V3Mo8 (C2/m)

The starting structure is a calculated one from the Alexandria database (agm005536516).

Our DFT code relaxed the cell in r2SCAN, with our DFT code's soft PAW datasets, plane waves to 500 eV, Gaussian smearing of 0.1 eV. That geometry also served for the hybrid HSE06 (our DFT code). A copy was also relaxed with PBEsol (our DFT code) and the machine-learned potential SevenNet-l3i5.

Computing times, on virtual CPUs of a shared AMD EPYC server
Method | k-points | One run
r2SCAN (our DFT code) | 11×11×3 | 1.9 min on 1 CPU
r2SCAN (VASP) | 11×11×3 | not given
PBEsol (our DFT code) | 11×11×3 | 1.8 min on 1 CPU
r2SCAN+SOC (our DFT code) | 11×11×3 | 59 s on 8 CPUs
HSE06 (our DFT code) | 10×10×3 | 72 s on 8 CPUs
SevenNet-l3i5 | n/a | under 1 s on 1 CPU
One run is the wall time to compute the 11-atom cell from scratch, at fixed geometry with those k-points, plus any analysis of its bands, orbitals and charges, which differs between methods.

HSE06 tends to make a metal's bands too wide and its moments too large, so a GGA is often nearer to measurement. The density of states is a broadened average over interpolated bands, and can be 20% or more from the value at the Fermi level itself.

The crystal is monoclinic (C2/m). Its primitive cell in extended XYZ format, in Å:
11
Lattice="4.9069 -1.552 -0.0049 4.9069 1.552 -0.0049 -2.9193 0 10.7863" pbc="T T T"
V 0 0 0
V -0.969 0 6.851
V 7.863 0 3.926
Mo 0.984 0 2.948
Mo 5.911 0 7.829
Mo 0.026 0 9.801
Mo 6.868 0 0.975
Mo 1.989 0 5.87
Mo 4.906 0 4.907
Mo 3.927 0 1.96
Mo 2.968 0 8.817

Formation energy (eV/atom): r2SCAN gives −0.112, PBEsol gives −0.107, SevenNet-l3i5 gives −0.052
Volume per atom (Å³): r2SCAN gives 14.93, PBEsol gives 14.63, SevenNet-l3i5 gives 15.21
Bulk modulus (GPa): PBEsol gives 261, SevenNet-l3i5 gives 254
Density of states within 0.4 eV of E_F (states/eV per atom): r2SCAN gives 0.54, HSE06 gives 0.43, PBEsol gives 0.57
Shear modulus (GPa): PBEsol gives 110, SevenNet-l3i5 gives 44
Debye temperature from elasticity (K): PBEsol gives 464, SevenNet-l3i5 gives 299
Highest phonon at Γ (cm⁻¹): PBEsol gives 298, SevenNet-l3i5 gives 217

It has no band gap in r2SCAN, and the states at the Fermi level are mainly Mo d and V d. It has none in HSE06 either.

At 0 K, PBEsol finds no imaginary vibration at the zone centre.